Relaxed structures: TaWSe4

Sheets with different numbers of (100) layers were taken from layered TaWSe4, stacked as in the bulk. Indices refer to the conventional cell of the ordered crystal (C2/m). On the hexagonal axes of the simpler crystal in which Ta and W aren't told apart, (100) is of the type {0001}. Each sheet stands free in vacuum, and its atoms and in-plane lattice relaxed.

A sheet of TaWSe4 (C2/m), 3 layers, relaxed in PBE+D3(BJ) (VASP):
18
Lattice="5.818 0 0 0 3.3538 0 0 0 29.0519" pbc="T T F"
Se 1.912 0 6.543
Se 4.858 1.677 6.477
Ta 3.918 0 8.199
W 0.917 1.677 8.204
Se 1.916 0 9.85
Se 4.853 1.677 9.908
Se 3.846 0 12.817
Se 0.973 1.677 12.863
W 1.954 0 14.52
Ta 4.798 1.677 14.521
Se 3.846 0 16.228
Se 0.972 1.677 16.176
Se 1.928 0 19.146
Se 4.812 1.677 19.205
W 3.814 0 20.85
Ta 0.993 1.677 20.857
Se 4.806 1.677 22.512
Se 1.935 0 22.577
